Relaxed structures: Ga2TeSe

One point defect at a time was put into Ga2TeSe: Se vacancy; Se interstitial. The perfect cell has 32 atoms. Its lattice was held, and the atoms relaxed.

A neutral Se interstitial in Ga2TeSe (P-6m2), 32-atom cell, relaxed in PBE+D3(BJ):
33
Lattice="3.9369 -6.819 0 3.9369 6.819 0 0 0 16.2121" pbc="T T T"
Ga 7.858 -0.009 1.23
Ga 1.973 -3.407 1.331
Ga 5.763 -3.364 1.354
Ga 3.905 -0.146 1.354
Te 3.867 2.232 2.486
Te 3.881 -4.61 2.676
Te 1.885 -1.153 2.676
Te 5.937 -1.118 2.682
Se 3.925 -2.28 5.523
Se 5.832 1.102 5.593
Se 3.871 4.5 5.593
Se 1.935 1.117 5.664
Ga 3.858 -4.537 6.632
Ga 1.936 -1.21 6.632
Ga 5.861 -1.162 6.7
Ga 3.916 2.261 6.759
Ga 3.75 -4.503 9.056
Ga 1.912 -1.32 9.056
Ga 5.872 -1.156 9.148
Ga 3.923 2.265 9.213
Se 1.804 1.042 9.845
Se 3.894 -2.298 10.261
Se 5.883 1.104 10.262
Se 3.897 4.543 10.262
Se 3.024 1.746 12.087
Te 3.972 -4.539 13.628
Te 1.992 -1.109 13.628
Te 5.92 -1.128 13.639
Te 3.977 2.296 14.399
Ga 0.018 0.01 15
Ga 2.252 -3.246 15.141
Ga 5.707 -3.282 15.157
Ga 3.948 -0.236 15.157
